Relaxed structures: AcFePb2O6

In AcFePb2O6, one Pb atom in 6 (site 2 of 2) was replaced by Ga, Ge or Bi. All runs used one cell of 30 atoms, in which the atoms and the lattice relaxed.

AcFePb2O6 (R3), spin-polarized, relaxed in r2SCAN (our DFT code):
{"group": "R3", "cell": {"a": 5.725, "c": 16.041}, "sites": [["Ac", "3a", 0, 0, 0.2126], ["Fe", "3a", 0, 0, 0.6917], ["O", "9b", 0.0322, 0.624, 0.2703], ["O", "9b", 0.0709, 0.3346, 0.7539], ["Pb", "3a", 0, 0, 0.4718], ["Pb", "3a", 0, 0, 0.999]]}

AcFePb2O6 (R3), spin-polarized, relaxed in PBEsol (our DFT code):
{"group": "R3", "cell": {"a": 5.728, "c": 15.753}, "sites": [["Ac", "3a", 0, 0, 0.7872], ["Fe", "3a", 0, 0, 0.3058], ["O", "9b", 0.0011, 0.4083, 0.5782], ["O", "9b", 0.0781, 0.7093, 0.0651], ["Pb", "3a", 0, 0, 0.0028], ["Pb", "3a", 0, 0, 0.5263]]}

AcFePb2O6 (R3), spin-polarized, relaxed in N12 (VASP) (doubtful):
{"group": "R3", "cell": {"a": 5.629, "c": 16.018}, "sites": [["Ac", "3a", 0, 0, 0.7953], ["Fe", "3a", 0, 0, 0.3137], ["O", "9b", 0.0162, 0.738, 0.3849], ["O", "9b", 0.0824, 0.3571, 0.9143], ["Pb", "3a", 0, 0, 0.0045], ["Pb", "3a", 0, 0, 0.541]]}

Ga substituting for Pb (site 2 of 2) in AcFePb2O6 (R3), 1 in 6, spin-polarized, relaxed in r2SCAN (our DFT code):
30
Lattice="-5.7294 0 0 -2.8647 -4.9618 0 0 0 15.1799" pbc="T T T"
O -2.197 -3.16 0.891
O -4.503 -1.479 0.891
O -1.894 -0.322 0.891
Ac -5.729 -3.308 1.89
Pb -2.865 -1.654 2.896
O -6.845 -4.682 3.922
O -3.981 -3.587 3.922
O -6.362 -1.654 3.922
Fe 0 0 4.819
Pb -5.729 -3.308 5.348
O -4.339 -4.689 6.369
O -7.62 -3.821 6.369
O -5.228 -1.414 6.369
Ac -2.865 -1.654 6.86
Ga 0 0 7.851
O -3.666 -3.385 8.775
O -0.965 -1.483 8.775
O -3.963 -0.094 8.775
Fe -5.729 -3.308 9.735
Pb -2.865 -1.654 10.103
O -5.269 -4.767 11.046
O -7.223 -2.977 11.046
O -4.696 -2.18 11.046
Ac 0 0 11.552
Pb -5.729 -3.308 13.077
O -3.3 -3.32 13.628
O -1.204 -1.198 13.628
O -4.089 -0.444 13.628
Fe -2.865 -1.654 14.595
Pb 0 0 15.049

Ga substituting for Pb (site 2 of 2) in AcFePb2O6 (R3), 1 in 6, spin-polarized, relaxed in PBEsol (our DFT code):
30
Lattice="-5.7192 0 0 -2.8596 -4.953 0 0 0 15.0322" pbc="T T T"
O -2.194 -3.138 0.895
O -4.48 -1.484 0.895
O -1.905 -0.331 0.895
Ac -5.719 -3.302 1.875
Pb -2.86 -1.651 2.854
O -6.846 -4.653 3.852
O -3.986 -3.602 3.852
O -6.326 -1.651 3.852
Fe 0 0 4.739
Pb -5.719 -3.302 5.294
O -4.335 -4.695 6.3
O -7.618 -3.804 6.3
O -5.205 -1.406 6.3
Ac -2.86 -1.651 6.81
Ga 0 0 7.77
O -3.68 -3.372 8.696
O -0.959 -1.501 8.696
O -3.94 -0.08 8.696
Fe -5.719 -3.302 9.645
Pb -2.86 -1.651 10.034
O -5.253 -4.742 10.964
O -7.199 -2.986 10.964
O -4.705 -2.179 10.964
Ac 0 0 11.445
Pb -5.719 -3.302 12.971
O -3.286 -3.313 13.48
O -1.207 -1.189 13.48
O -4.086 -0.45 13.48
Fe -2.86 -1.651 14.433
Pb 0 0 14.922

Ge substituting for Pb (site 2 of 2) in AcFePb2O6 (R3), 1 in 6, spin-polarized, relaxed in r2SCAN (our DFT code):
30
Lattice="-5.5863 0 0 -2.7931 -4.8379 0 0 0 17.1821" pbc="T T T"
O -2.051 -3.077 0.825
O -4.433 -1.523 0.825
O -1.895 -0.238 0.825
Ac -5.586 -3.225 2.068
Pb -2.793 -1.613 3.447
O -6.705 -4.545 4.168
O -3.884 -3.534 4.168
O -6.17 -1.597 4.168
Fe 0 0 5.315
Pb -5.586 -3.225 5.557
O -4.495 -4.801 6.515
O -7.496 -3.383 6.515
O -4.768 -1.492 6.515
Ac -2.793 -1.613 7.803
Ge 0 0 9.514
O -6.612 -4.837 10.286
O -3.677 -3.308 10.286
O -6.469 -1.531 10.286
Fe -5.586 -3.225 11.439
Pb -2.793 -1.613 11.488
O -5.069 -4.711 12.61
O -7.132 -2.93 12.61
O -4.558 -2.034 12.61
Ac 0 0 13.565
Pb -5.586 -3.225 15.021
O -3.295 -3.229 15.602
O -1.142 -1.239 15.602
O -3.942 -0.37 15.602
Fe -2.793 -1.613 16.724
Pb 0 0 17.05

Ge substituting for Pb (site 2 of 2) in AcFePb2O6 (R3), 1 in 6, spin-polarized, relaxed in PBEsol (our DFT code):
30
Lattice="-5.6138 0 0 -2.8069 -4.8617 0 0 0 16.5747" pbc="T T T"
O -2.109 -3.071 0.868
O -4.412 -1.5 0.868
O -1.9 -0.291 0.868
Ac -5.614 -3.241 2.009
Pb -2.807 -1.621 3.268
O -6.753 -4.542 3.996
O -3.918 -3.577 3.996
O -6.171 -1.605 3.996
Fe 0 0 5.113
Pb -5.614 -3.241 5.415
O -4.486 -4.807 6.359
O -7.534 -3.435 6.359
O -4.822 -1.481 6.359
Ac -2.807 -1.621 7.565
Ge 0 0 9.091
O -3.695 -3.303 9.846
O -0.906 -1.548 9.846
O -3.82 -0.01 9.846
Fe -5.614 -3.241 10.982
Pb -2.807 -1.621 11.103
O -5.109 -4.707 12.194
O -7.135 -2.945 12.194
O -4.597 -2.071 12.194
Ac 0 0 13.052
Pb -5.614 -3.241 14.451
O -3.29 -3.247 15.021
O -1.157 -1.225 15.021
O -3.974 -0.389 15.021
Fe -2.807 -1.621 16.108
Pb 0 0 16.491

Bi substituting for Pb (site 2 of 2) in AcFePb2O6 (R3), 1 in 6, spin-polarized, relaxed in r2SCAN (our DFT code):
30
Lattice="-5.7987 0 0 -2.8994 -5.0219 0 0 0 15.4921" pbc="T T T"
Pb 0 0 0.041
O -2.285 -3.177 1.024
O -4.509 -1.455 1.024
O -1.905 -0.39 1.024
Ac -5.799 -3.348 1.879
Pb -2.899 -1.674 2.973
O -6.981 -4.646 3.855
O -4.083 -3.723 3.855
O -6.332 -1.675 3.855
Fe 0 0 4.75
Pb -5.799 -3.348 5.298
O -4.43 -4.779 6.318
O -7.722 -3.817 6.318
O -5.244 -1.447 6.318
Ac -2.899 -1.674 6.957
Bi 0 0 8.079
O -4.017 -3.048 8.885
O -1.151 -1.954 8.885
O -3.531 -0.019 8.885
Fe -5.799 -3.348 9.881
Pb -2.899 -1.674 10.354
O -5.177 -4.82 11.276
O -7.384 -3.15 11.276
O -4.835 -2.074 11.276
Ac 0 0 12.133
Pb -5.799 -3.348 13.293
O -3.418 -3.357 14.103
O -1.183 -1.281 14.103
O -4.098 -0.384 14.103
Fe -2.899 -1.674 15.044

Bi substituting for Pb (site 2 of 2) in AcFePb2O6 (R3), 1 in 6, spin-polarized, relaxed in PBEsol (our DFT code):
30
Lattice="-5.7794 0 0 -2.8897 -5.0051 0 0 0 15.4017" pbc="T T T"
Pb 0 0 0.06
O -2.269 -3.151 1.025
O -4.485 -1.465 1.025
O -1.916 -0.389 1.025
Ac -5.779 -3.337 1.867
Pb -2.89 -1.668 2.953
O -6.963 -4.624 3.815
O -4.073 -3.718 3.815
O -6.302 -1.668 3.815
Fe 0 0 4.707
Pb -5.779 -3.337 5.26
O -4.424 -4.772 6.272
O -7.7 -3.793 6.272
O -5.214 -1.446 6.272
Ac -2.89 -1.668 6.93
Bi 0 0 8.038
O -4.002 -3.042 8.833
O -1.144 -1.945 8.833
O -3.523 -0.018 8.833
Fe -5.779 -3.337 9.831
Pb -2.89 -1.668 10.308
O -5.15 -4.795 11.216
O -7.357 -3.153 11.216
O -4.832 -2.063 11.216
Ac 0 0 12.084
Pb -5.779 -3.337 13.229
O -3.41 -3.342 14.012
O -1.18 -1.283 14.012
O -4.079 -0.381 14.012
Fe -2.89 -1.668 14.948

Bi substituting for Pb (site 2 of 2) in AcFePb2O6 (R3), 1 in 6, spin-polarized, relaxed in N12 (VASP) (doubtful):
30
Lattice="-5.7598 0 0 -2.8799 -4.9882 0 0 0 15.5134" pbc="T T T"
Pb 0 0 0.05
O -2.231 -3.158 1.015
O -4.499 -1.477 1.015
O -1.909 -0.353 1.015
Ac -5.76 -3.325 1.904
Pb -2.88 -1.663 2.943
O -6.918 -4.635 3.873
O -4.047 -3.674 3.873
O -6.314 -1.668 3.873
Fe 0 0 4.749
Pb -5.76 -3.325 5.298
O -4.431 -4.756 6.318
O -7.663 -3.761 6.318
O -5.186 -1.46 6.318
Ac -2.88 -1.663 6.988
Bi 0 0 8.077
O -3.966 -3.047 8.913
O -1.138 -1.911 8.913
O -3.536 -0.03 8.913
Fe -5.76 -3.325 9.908
Pb -2.88 -1.663 10.364
O -5.122 -4.801 11.286
O -7.357 -3.14 11.286
O -4.801 -2.035 11.286
Ac 0 0 12.177
Pb -5.76 -3.325 13.308
O -3.411 -3.333 14.119
O -1.168 -1.288 14.119
O -4.061 -0.367 14.119
Fe -2.88 -1.663 15.038
